Relaxed structures: V2MoFe

One point defect at a time was put into V2MoFe: V vacancy; Mo-on-V antisite. The perfect cell has 32 atoms. Its lattice was held, and the atoms relaxed.

V2MoFe (P4/mmm), relaxed in r2SCAN:
{"group": "P4/mmm", "cell": {"a": 4.176, "c": 2.965}, "sites": [["Fe", "1c", 0.5, 0.5, 0], ["Mo", "1a", 0, 0, 0], ["V", "2e", 0, 0.5, 0.5]]}

V2MoFe (P4/mmm), relaxed in PBEsol:
{"group": "P4/mmm", "cell": {"a": 4.15, "c": 2.947}, "sites": [["Fe", "1c", 0.5, 0.5, 0], ["Mo", "1a", 0, 0, 0], ["V", "2e", 0, 0.5, 0.5]]}

V2MoFe (P4/mmm), relaxed in r2SCAN+rVV10:
{"group": "P4/mmm", "cell": {"a": 4.166, "c": 2.958}, "sites": [["Fe", "1c", 0.5, 0.5, 0], ["Mo", "1a", 0, 0, 0], ["V", "2e", 0, 0.5, 0.5]]}

A neutral V vacancy in V2MoFe (P4/mmm), 32-atom cell, relaxed in r2SCAN:
{"group": "Immm", "cell": {"a": 8.353, "b": 8.353, "c": 11.861}, "sites": [["Fe", "8l", 0, 0.2509, 0.3772], ["Fe", "8l", 0, 0.2547, 0.1298], ["Mo", "8m", 0.2439, 0, 0.1233], ["Mo", "8m", 0.2492, 0, 0.3746], ["V", "2b", 0, 0.5, 0.5], ["V", "2c", 0, 0, 0.5], ["V", "2d", 0, 0.5, 0], ["V", "4i", 0, 0, 0.2485], ["V", "4j", 0, 0.5, 0.2503], ["V", "8k", 0.25, 0.25, 0.25], ["V", "8n", 0.2426, 0.25, 0]]}

A neutral V vacancy in V2MoFe (P4/mmm), 32-atom cell, relaxed in PBEsol:
{"group": "Immm", "cell": {"a": 8.3, "b": 8.3, "c": 11.789}, "sites": [["Fe", "8l", 0, 0.2509, 0.3773], ["Fe", "8l", 0, 0.254, 0.129], ["Mo", "8m", 0.2431, 0, 0.1233], ["Mo", "8m", 0.2494, 0, 0.3745], ["V", "2b", 0, 0.5, 0.5], ["V", "2c", 0, 0, 0.5], ["V", "2d", 0, 0.5, 0], ["V", "4i", 0, 0, 0.2491], ["V", "4j", 0, 0.5, 0.2503], ["V", "8k", 0.25, 0.25, 0.25], ["V", "8n", 0.2429, 0.2497, 0]]}

A neutral V vacancy in V2MoFe (P4/mmm), 32-atom cell, relaxed in r2SCAN+rVV10:
{"group": "Immm", "cell": {"a": 8.333, "b": 8.333, "c": 11.83}, "sites": [["Fe", "8l", 0, 0.2509, 0.3772], ["Fe", "8l", 0, 0.2545, 0.1297], ["Mo", "8m", 0.2437, 0, 0.1232], ["Mo", "8m", 0.2493, 0, 0.3745], ["V", "2b", 0, 0.5, 0.5], ["V", "2c", 0, 0, 0.5], ["V", "2d", 0, 0.5, 0], ["V", "4i", 0, 0, 0.2485], ["V", "4j", 0, 0.5, 0.2503], ["V", "8k", 0.25, 0.25, 0.25], ["V", "8n", 0.2425, 0.2501, 0]]}

A neutral Mo-on-V antisite in V2MoFe (P4/mmm), 32-atom cell, relaxed in r2SCAN:
{"group": "Immm", "cell": {"a": 8.353, "b": 8.353, "c": 11.861}, "sites": [["Fe", "8l", 0, 0.2497, 0.3749], ["Fe", "8l", 0, 0.2521, 0.1266], ["Mo", "2a", 0, 0, 0], ["Mo", "8m", 0.2479, 0.5, 0.3742], ["Mo", "8m", 0.2499, 0.5, 0.1249], ["V", "2b", 0, 0.5, 0.5], ["V", "2c", 0, 0, 0.5], ["V", "2d", 0, 0.5, 0], ["V", "4i", 0, 0, 0.2514], ["V", "4j", 0, 0.5, 0.25], ["V", "8k", 0.25, 0.25, 0.25], ["V", "8n", 0.2476, 0.2488, 0.5]]}

A neutral Mo-on-V antisite in V2MoFe (P4/mmm), 32-atom cell, relaxed in PBEsol:
{"group": "Immm", "cell": {"a": 8.3, "b": 8.3, "c": 11.789}, "sites": [["Fe", "8l", 0, 0.2498, 0.3748], ["Fe", "8l", 0, 0.2523, 0.1268], ["Mo", "2a", 0, 0, 0], ["Mo", "8m", 0.2477, 0.5, 0.3741], ["Mo", "8m", 0.2499, 0.5, 0.1249], ["V", "2b", 0, 0.5, 0.5], ["V", "2c", 0, 0, 0.5], ["V", "2d", 0, 0.5, 0], ["V", "4i", 0, 0, 0.2512], ["V", "4j", 0, 0.5, 0.2499], ["V", "8k", 0.25, 0.25, 0.25], ["V", "8n", 0.2478, 0.2489, 0.5]]}

A neutral Mo-on-V antisite in V2MoFe (P4/mmm), 32-atom cell, relaxed in r2SCAN+rVV10:
{"group": "Immm", "cell": {"a": 8.333, "b": 8.333, "c": 11.83}, "sites": [["Fe", "8l", 0, 0.2497, 0.3749], ["Fe", "8l", 0, 0.2521, 0.1266], ["Mo", "2a", 0, 0, 0], ["Mo", "8m", 0.2479, 0.5, 0.3742], ["Mo", "8m", 0.2499, 0.5, 0.1249], ["V", "2b", 0, 0.5, 0.5], ["V", "2c", 0, 0, 0.5], ["V", "2d", 0, 0.5, 0], ["V", "4i", 0, 0, 0.2513], ["V", "4j", 0, 0.5, 0.25], ["V", "8k", 0.25, 0.25, 0.25], ["V", "8n", 0.2476, 0.2489, 0.5]]}
